Relaxed structures: PbZrO3

In PbZrO3, a fraction x of the Zr atoms was replaced by Hf. Every composition used one cell of 10 atoms with 2 of these sites, and the atoms and the lattice relaxed.

PbZrO3 (Cm), relaxed in PBEsol (our DFT code):
{"group": "Cm", "cell": {"a": 8.33, "b": 8.219, "c": 4.185, "beta": 90.59}, "sites": [["O", "2a", 0.1583, 0, 0.5508], ["O", "2a", 0.2188, 0.5, 0.5813], ["O", "4b", 0.1878, 0.2339, 0.039], ["O", "4b", 0.4529, 0.216, 0.5623], ["Pb", "2a", 0.4855, 0, 0.9586], ["Pb", "2a", 0.4963, 0.5, 0.0022], ["Zr", "4b", 0.2135, 0.2499, 0.5225]]}

PbZrO3 (Cm), relaxed in r2SCAN (our DFT code):
{"group": "Cm", "cell": {"a": 8.39, "b": 8.267, "c": 4.203, "beta": 90.61}, "sites": [["O", "2a", 0.1617, 0, 0.5539], ["O", "2a", 0.2134, 0.5, 0.5807], ["O", "4b", 0.1878, 0.233, 0.0405], ["O", "4b", 0.4521, 0.2193, 0.5647], ["Pb", "2a", 0.0005, 0, 0.0012], ["Pb", "2a", 0.4843, 0, 0.9499], ["Zr", "4b", 0.2138, 0.2505, 0.5222]]}

PbZrO3 (Cm), relaxed in MS0 (VASP):
{"group": "Cm", "cell": {"a": 8.429, "b": 8.262, "c": 4.207, "beta": 90.85}, "sites": [["O", "2a", 0.1612, 0, 0.5537], ["O", "2a", 0.212, 0.5, 0.5803], ["O", "4b", 0.1866, 0.2344, 0.0418], ["O", "4b", 0.4507, 0.2199, 0.5646], ["Pb", "2a", 0.0018, 0, 0.0014], ["Pb", "2a", 0.4874, 0, 0.9491], ["Zr", "4b", 0.2151, 0.2502, 0.5218]]}

Pb2HfZrO6 (P1), relaxed in r2SCAN (our DFT code):
10
Lattice="4.165 -4.1482 0.0336 4.2167 4.2005 0.0211 -0.0354 -0.0068 4.1319" pbc="T T T"
Pb 4.194 -4.062 0.12
Pb 3.928 0.409 0.102
O 5.908 -2.309 0.189
O 5.655 2.135 0.178
Hf 5.894 -1.981 2.242
O 1.4 -0.036 2.239
Zr 6.016 2.114 2.234
O 3.792 -1.988 2.271
O 5.975 0.013 2.287
O 3.758 1.797 2.251

PbHfO3 (Cm), relaxed in PBEsol (our DFT code):
{"group": "Cm", "cell": {"a": 8.269, "b": 8.192, "c": 4.157, "beta": 90.57}, "sites": [["Hf", "4b", 0.2118, 0.2503, 0.525], ["O", "2a", 0.1619, 0, 0.551], ["O", "2a", 0.2197, 0.5, 0.5747], ["O", "4b", 0.1896, 0.2364, 0.0387], ["O", "4b", 0.4534, 0.2182, 0.5602], ["Pb", "2a", 0.4829, 0, 0.9648], ["Pb", "2a", 0.4931, 0.5, 0.0024]]}

PbHfO3 (Cm), relaxed in r2SCAN (our DFT code):
{"group": "Cm", "cell": {"a": 8.315, "b": 8.232, "c": 4.17, "beta": 90.6}, "sites": [["Hf", "4b", 0.2119, 0.2508, 0.5248], ["O", "2a", 0.1665, 0, 0.5543], ["O", "2a", 0.2136, 0.5, 0.5744], ["O", "4b", 0.1896, 0.2361, 0.0401], ["O", "4b", 0.4528, 0.2227, 0.5628], ["Pb", "2a", 0.4819, 0, 0.9565], ["Pb", "2a", 0.4967, 0.5, 0.0001]]}
